Computed properties of HgZnSnS4 (I-4)

The starting structure is that of HgAl2S4 (I-4), with Al replaced by equal parts of Zn and Sn in one ordered arrangement.

Structure relaxed by PBEsol in the program VASP. Also run on that structure: the hybrid HSE06@PBE (GPAW). Relaxed separately: the machine-learned potential PET-OMat-S.

Computing times, on virtual CPUs of a shared server
Method | k-points | One run
PBEsol (VASP) | 6×6×6 | not given
HSE06@PBE (GPAW) | 3×3×3 | 2.3 min on 2 CPUs
PET-OMat-S | n/a | under 1 s on 1 CPU
One run is the wall time to compute the 7-atom cell from scratch, at fixed geometry with those k-points, plus any analysis of its bands, orbitals and charges, which differs between methods.

Spin-orbit coupling is left out of the properties listed below, though the crystal holds Hg. The formation energy's elemental references include the S8 molecule.

The crystal is tetragonal (I-4). Its primitive cell in extended XYZ format, in Å:
7
Lattice="0 5.3208 -3.9515 0 5.3208 3.9515 3.9515 -5.3208 0" pbc="T T T"
S 3.856 -1.421 1.842
S 0.096 3.9 -1.842
S 2.109 1.421 -0.096
S 1.842 6.742 0.096
Zn 0 5.321 0
Sn 1.976 2.66 1.976
Hg 0 0 0

Zn has 4 S at 2.33 Å; Sn has 4 S at 2.42 Å; Hg has 4 S at 2.55 Å.

Property | Method and value
Band gap (eV) | PBEsol gives 1.23, HSE06@PBE gives 2.25
Formation energy (eV/atom) | PBEsol gives −0.423, PET-OMat-S gives −0.409
Volume per atom (Å³) | PBEsol gives 23.74, PET-OMat-S gives 25.54
Bulk modulus (GPa) | PET-OMat-S gives 29
Harmonic-mean electron mass (m_e) | PBEsol gives 0.174
Harmonic-mean hole mass (m_e) | PBEsol gives 0.34

In PBEsol the gap is direct; the valence edge is mainly S p.

At 0 K, PET-OMat-S finds no imaginary vibration in a supercell of 56 atoms.